Sn8S3Se3Te2 (Pm)

This crystal was built from Ge8S3Se3Te2 (Pm; itself made from GeSe by substitution) by replacing Ge by Sn.

Method
The geometry is from rev-vdW-DF2 (VASP, 500 eV cutoff) under symmetry constraints.

Computing times, on virtual CPUs of a shared server
Method | k-points | One run
rev-vdW-DF2 (VASP) | 6×7×1 | 4 min on 8 CPUs
revTPSS (VASP) | 6×7×1 | 23 min on 2 CPUs
One run is the wall time to compute the 16-atom cell from scratch, at fixed geometry with those k-points, plus any analysis of its bands, orbitals and charges, which differs between methods.

Spin-orbit coupling is left out of the properties listed below, though the crystal holds Te. The formation energy's elemental references include the S8 molecule. In rev-vdW-DF2, the conduction edge lies off the points of symmetry and was only roughly located, which at times puts the electron mass 10% or more off. In rev-vdW-DF2, the valence edge lies off the points of symmetry and was only roughly located, which at times puts the hole mass 10% or more off.

Structure
Monoclinic, Pm (No. 6), with a = 4.573 Å, b = 4.197 Å, c = 23.204 Å, β = 90.0°
S 1a (0.511, 0, 0.9356), 1b (0.490, 1/2, 0.0739), 1b (0.009, 1/2, 0.3167)
Sn 1b (0.149, 1/2, 0.9539), 1a (0.948, 0, 0.5590), 1a (0.552, 0, 0.8211), 1b (0.387, 1/2, 0.6935), 1b (0.103, 1/2, 0.4292), 1a (0.854, 0, 0.0578), 1a (0.636, 0, 0.3039), 1b (0.387, 1/2, 0.1876)
Se 1a (0.977, 0, 0.6784), 1a (0.518, 0, 0.4205), 1a (0.983, 0, 0.1750)
Te 1b (0.484, 1/2, 0.5668), 1b (0.011, 1/2, 0.8271)

Properties
Property | rev-vdW-DF2
Band gap (eV) | 0.40
Formation energy (eV/atom) | −0.447
Volume per atom (Å³) | 27.83
Harmonic-mean electron mass (m_e) | 0.197
Harmonic-mean hole mass (m_e) | 0.32

In rev-vdW-DF2 the gap is indirect; the valence edge is mainly Te p, Se p and Sn s.